Relaxed structures: LiNbO3

In LiNbO3, every Li atom was replaced by K or Ag. Each began in the structure of LiNbO3, and the atoms and the lattice relaxed within its symmetry.

LiNbO3 (R3c), relaxed in BLYP (SIESTA):
{"group": "R3c", "cell": {"a": 5.264, "c": 14.144}, "sites": [["Li", "6a", 0, 0, 0.2827], ["Nb", "6a", 0, 0, 0.0037], ["O", "18b", 0.0493, 0.3415, 0.0673]]}

AgNbO3 (R3c), relaxed in PBEsol (VASP):
{"group": "R3c", "cell": {"a": 5.479, "c": 13.848}, "sites": [["Ag", "6a", 0, 0, 0.2505], ["Nb", "6a", 0, 0, 0.0071], ["O", "18b", 0.0959, 0.3356, 0.0769]]}

AgNbO3 (R3c), relaxed in BLYP (SIESTA):
{"group": "R3c", "cell": {"a": 5.676, "c": 14.201}, "sites": [["Ag", "6a", 0, 0, 0.2539], ["Nb", "6a", 0, 0, 0.0084], ["O", "18b", 0.001, 0.443, 0.742]]}
